Relaxed structures: Cd3ZnSe2Te2

One point defect at a time was put into Cd3ZnSe2Te2: Se vacancy (site 1 of 2); Cd vacancy (next to 3 Se and 1 Te). The perfect cell has 32 atoms. Its lattice was held, and the atoms relaxed.

Cd3ZnSe2Te2 (R3m), relaxed in r2SCAN+D4:
{"group": "R3m", "cell": {"a": 4.388, "c": 43.101}, "sites": [["Cd", "3a", 0, 0, 0.2501], ["Cd", "3a", 0, 0, 0.5031], ["Cd", "3a", 0, 0, 0.9978], ["Se", "3a", 0, 0, 0.3116], ["Se", "3a", 0, 0, 0.5642], ["Te", "3a", 0, 0, 0.0634], ["Te", "3a", 0, 0, 0.8104], ["Zn", "3a", 0, 0, 0.7494]]}

A neutral Se vacancy (site 1 of 2) in Cd3ZnSe2Te2 (R3m), 32-atom cell, relaxed in r2SCAN:
{"group": "R3m", "cell": {"a": 8.813, "c": 43.271}, "sites": [["Cd", "3a", 0, 0, 0.0268], ["Cd", "3a", 0, 0, 0.4976], ["Cd", "3a", 0, 0, 0.7497], ["Cd", "9b", 0.1669, 0.3339, 0.0803], ["Cd", "9b", 0.167, 0.334, 0.8308], ["Cd", "9b", 0.1727, 0.3453, 0.3322], ["Se", "3a", 0, 0, 0.811], ["Se", "9b", 0.0024, 0.5012, 0.8089], ["Se", "9b", 0.1682, 0.3365, 0.395], ["Te", "3a", 0, 0, 0.3104], ["Te", "3a", 0, 0, 0.5649], ["Te", "9b", 0, 0.5, 0.5632], ["Te", "9b", 0.1824, 0.3648, 0.6467], ["Zn", "3a", 0, 0, 0.2498], ["Zn", "9b", 0.1691, 0.3382, 0.5849]]}

A neutral Se vacancy (site 1 of 2) in Cd3ZnSe2Te2 (R3m), 32-atom cell, relaxed in PBEsol:
{"group": "R3m", "cell": {"a": 8.736, "c": 42.874}, "sites": [["Cd", "3a", 0, 0, 0.0278], ["Cd", "3a", 0, 0, 0.4977], ["Cd", "3a", 0, 0, 0.7496], ["Cd", "9b", 0.167, 0.334, 0.0802], ["Cd", "9b", 0.1671, 0.3341, 0.8307], ["Cd", "9b", 0.1731, 0.3462, 0.332], ["Se", "3a", 0, 0, 0.811], ["Se", "9b", 0.0022, 0.5011, 0.8089], ["Se", "9b", 0.1684, 0.3369, 0.3947], ["Te", "3a", 0, 0, 0.3104], ["Te", "3a", 0, 0, 0.5651], ["Te", "9b", 0, 0.5, 0.5631], ["Te", "9b", 0.1842, 0.3685, 0.6469], ["Zn", "3a", 0, 0, 0.2497], ["Zn", "9b", 0.1693, 0.3386, 0.5849]]}

A neutral Se vacancy (site 1 of 2) in Cd3ZnSe2Te2 (R3m), 32-atom cell, relaxed in r2SCAN+D4:
{"group": "R3m", "cell": {"a": 8.776, "c": 43.101}, "sites": [["Cd", "3a", 0, 0, 0.2504], ["Cd", "3a", 0, 0, 0.5026], ["Cd", "3a", 0, 0, 0.9732], ["Cd", "9b", 0.0008, 0.5004, 0.5026], ["Cd", "9b", 0.012, 0.506, 0.0008], ["Cd", "9b", 0.1688, 0.3377, 0.5867], ["Se", "3a", 0, 0, 0.1891], ["Se", "9b", 0.0025, 0.5013, 0.9382], ["Se", "9b", 0.168, 0.3361, 0.5246], ["Te", "3a", 0, 0, 0.4351], ["Te", "3a", 0, 0, 0.6896], ["Te", "9b", 0.0321, 0.5161, 0.6865], ["Te", "9b", 0.1667, 0.3333, 0.7702], ["Zn", "3a", 0, 0, 0.7502], ["Zn", "9b", 0.005, 0.5025, 0.7484]]}

A neutral Cd vacancy (next to 3 Se and 1 Te) in Cd3ZnSe2Te2 (R3m), 32-atom cell, relaxed in r2SCAN:
{"group": "R3m", "cell": {"a": 8.813, "c": 43.271}, "sites": [["Cd", "3a", 0, 0, 0.2519], ["Cd", "3a", 0, 0, 0.5038], ["Cd", "9b", 0.0009, 0.5005, 0.2533], ["Cd", "9b", 0.1668, 0.3336, 0.8377], ["Cd", "9b", 0.1733, 0.3467, 0.3282], ["Se", "3a", 0, 0, 0.3129], ["Se", "3a", 0, 0, 0.5644], ["Se", "9b", 0.0005, 0.5003, 0.5648], ["Se", "9b", 0.174, 0.3481, 0.6468], ["Te", "3a", 0, 0, 0.0589], ["Te", "3a", 0, 0, 0.8101], ["Te", "9b", 0.0007, 0.5004, 0.0626], ["Te", "9b", 0.0011, 0.5006, 0.8096], ["Zn", "3a", 0, 0, 0.7482], ["Zn", "9b", 0.0092, 0.5046, 0.7476]]}

A neutral Cd vacancy (next to 3 Se and 1 Te) in Cd3ZnSe2Te2 (R3m), 32-atom cell, relaxed in PBEsol:
{"group": "R3m", "cell": {"a": 8.736, "c": 42.874}, "sites": [["Cd", "3a", 0, 0, 0.2522], ["Cd", "3a", 0, 0, 0.5038], ["Cd", "9b", 0.0014, 0.5007, 0.2536], ["Cd", "9b", 0.1669, 0.3339, 0.8378], ["Cd", "9b", 0.1743, 0.3485, 0.3281], ["Se", "3a", 0, 0, 0.3133], ["Se", "3a", 0, 0, 0.5645], ["Se", "9b", 0.0007, 0.5003, 0.565], ["Se", "9b", 0.1762, 0.3523, 0.6472], ["Te", "3a", 0, 0, 0.0573], ["Te", "3a", 0, 0, 0.8102], ["Te", "9b", 0.0009, 0.5004, 0.0625], ["Te", "9b", 0.0014, 0.5007, 0.8095], ["Zn", "3a", 0, 0, 0.7482], ["Zn", "9b", 0.0111, 0.5056, 0.7474]]}

A neutral Cd vacancy (next to 3 Se and 1 Te) in Cd3ZnSe2Te2 (R3m), 32-atom cell, relaxed in r2SCAN+D4:
{"group": "R3m", "cell": {"a": 8.776, "c": 43.101}, "sites": [["Cd", "3a", 0, 0, 0.4961], ["Cd", "3a", 0, 0, 0.7479], ["Cd", "9b", 0.0005, 0.5002, 0.4956], ["Cd", "9b", 0.0141, 0.5071, 0.0052], ["Cd", "9b", 0.167, 0.3341, 0.0798], ["Se", "3a", 0, 0, 0.4354], ["Se", "3a", 0, 0, 0.6869], ["Se", "9b", 0.0176, 0.5088, 0.6862], ["Se", "9b", 0.167, 0.3339, 0.7685], ["Te", "3a", 0, 0, 0.1899], ["Te", "3a", 0, 0, 0.942], ["Te", "9b", 0.167, 0.3341, 0.2708], ["Te", "9b", 0.1673, 0.3346, 0.5239], ["Zn", "3a", 0, 0, 0.2518], ["Zn", "9b", 0.1718, 0.3435, 0.5859]]}
